Relaxed structures: In2AlP3

One point defect at a time was put into In2AlP3: P vacancy (next to 4 In); P vacancy (next to 3 Al and 1 In); F interstitial. The perfect cell has 24 atoms. Its lattice was held, and the atoms relaxed.

A neutral P vacancy (next to 4 In) in In2AlP3 (P3m1), 24-atom cell, spin-polarized, relaxed in r2SCAN (VASP):
{"group": "P3m1", "cell": {"a": 8.139, "c": 9.99}, "sites": [["Al", "1c", "2/3", "1/3", 0.341], ["Al", "3d", 0.1641, 0.3281, 0.3294], ["In", "1a", 0, 0, 0.9604], ["In", "1b", "1/3", "2/3", 0.6559], ["In", "3d", 0.0029, 0.5015, 0.0105], ["In", "3d", 0.3188, 0.1594, 0.6706], ["P", "1b", "1/3", "2/3", 0.3953], ["P", "1c", "2/3", "1/3", 0.1026], ["P", "3d", 0.0014, 0.5007, 0.754], ["P", "3d", 0.1601, 0.3201, 0.091], ["P", "3d", 0.3293, 0.1647, 0.4091]]}

A neutral P vacancy (next to 4 In) in In2AlP3 (P3m1), 24-atom cell, spin-polarized, relaxed in PBE (GPAW):
{"group": "P3m1", "cell": {"a": 8.202, "c": 10.06}, "sites": [["Al", "1c", "2/3", "1/3", 0.34], ["Al", "3d", 0.1643, 0.3287, 0.3298], ["In", "1a", 0, 0, 0.9644], ["In", "1b", "1/3", "2/3", 0.6569], ["In", "3d", 0.0027, 0.5014, 0.0102], ["In", "3d", 0.3188, 0.1594, 0.6698], ["P", "1b", "1/3", "2/3", 0.3962], ["P", "1c", "2/3", "1/3", 0.1017], ["P", "3d", 0.0009, 0.5005, 0.7538], ["P", "3d", 0.1607, 0.3215, 0.0913], ["P", "3d", 0.3297, 0.1649, 0.4083]]}

A neutral P vacancy (next to 3 Al and 1 In) in In2AlP3 (P3m1), 24-atom cell, spin-polarized, relaxed in r2SCAN (VASP):
{"group": "P3m1", "cell": {"a": 8.139, "c": 9.99}, "sites": [["Al", "1b", "1/3", "2/3", 0.3273], ["Al", "3d", 0.3543, 0.1772, 0.3417], ["In", "1a", 0, 0, 0.5865], ["In", "1c", "2/3", "1/3", 0.0137], ["In", "3d", 0.0065, 0.5033, 0.6716], ["In", "3d", 0.164, 0.328, 0.0005], ["P", "1b", "1/3", "2/3", 0.0891], ["P", "1c", "2/3", "1/3", 0.7567], ["P", "3d", 0.0044, 0.5022, 0.411], ["P", "3d", 0.1552, 0.3103, 0.7435], ["P", "3d", 0.3286, 0.1643, 0.1065]]}

A neutral F interstitial in In2AlP3 (P3m1), 24-atom cell, relaxed in r2SCAN (VASP):
{"group": "P3m1", "cell": {"a": 8.139, "c": 9.99}, "sites": [["Al", "1c", "2/3", "1/3", 0.367], ["Al", "3d", 0.1656, 0.3312, 0.3301], ["F", "1c", "2/3", "1/3", 0.5475], ["In", "1a", 0, 0, 0.0046], ["In", "1b", "1/3", "2/3", 0.6606], ["In", "3d", 0.3346, 0.1673, 0.6523], ["In", "3d", 0.5036, 0.0073, 0.0065], ["P", "1a", 0, 0, 0.752], ["P", "1b", "1/3", "2/3", 0.4022], ["P", "1c", "2/3", "1/3", 0.114], ["P", "3d", 0.1676, 0.3351, 0.0944], ["P", "3d", 0.3205, 0.1603, 0.396], ["P", "3d", 0.5, 0.0001, 0.7533]]}
